Relaxed structures: Ta2Si

Hydrostatic pressure was applied to Ta2Si. The atoms and the lattice relaxed at each pressure.

Ta2Si (I4/mcm), at 4 GPa, relaxed in PBEsol:
{"group": "I4/mcm", "cell": {"a": 6.104, "c": 5.009}, "sites": [["Si", "4a", 0, 0, 0.25], ["Ta", "8h", 0.1629, 0.3371, 0]]}

Ta2Si (I4/mcm), at 4 GPa, relaxed in r2SCAN:
{"group": "I4/mcm", "cell": {"a": 6.135, "c": 5.018}, "sites": [["Si", "4a", 0, 0, 0.25], ["Ta", "8h", 0.1634, 0.3366, 0]]}

Ta2Si (I4/mcm), at 8 GPa, relaxed in PBEsol:
{"group": "I4/mcm", "cell": {"a": 6.072, "c": 4.981}, "sites": [["Si", "4a", 0, 0, 0.25], ["Ta", "8h", 0.1627, 0.3373, 0]]}

Ta2Si (I4/mcm), at 8 GPa, relaxed in r2SCAN:
{"group": "I4/mcm", "cell": {"a": 6.104, "c": 4.991}, "sites": [["Si", "4a", 0, 0, 0.25], ["Ta", "8h", 0.1632, 0.3368, 0]]}

Ta2Si (I4/mcm), at 12 GPa, relaxed in PBEsol:
{"group": "I4/mcm", "cell": {"a": 6.043, "c": 4.954}, "sites": [["Si", "4a", 0, 0, 0.25], ["Ta", "8h", 0.1625, 0.3375, 0]]}

Ta2Si (I4/mcm), at 12 GPa, relaxed in r2SCAN:
{"group": "I4/mcm", "cell": {"a": 6.074, "c": 4.965}, "sites": [["Si", "4a", 0, 0, 0.25], ["Ta", "8h", 0.163, 0.337, 0]]}

Ta2Si (I4/mcm), at 16 GPa, relaxed in PBEsol:
{"group": "I4/mcm", "cell": {"a": 6.015, "c": 4.93}, "sites": [["Si", "4a", 0, 0, 0.25], ["Ta", "8h", 0.1624, 0.3376, 0]]}

Ta2Si (I4/mcm), at 16 GPa, relaxed in r2SCAN:
{"group": "I4/mcm", "cell": {"a": 6.046, "c": 4.941}, "sites": [["Si", "4a", 0, 0, 0.25], ["Ta", "8h", 0.1629, 0.3371, 0]]}
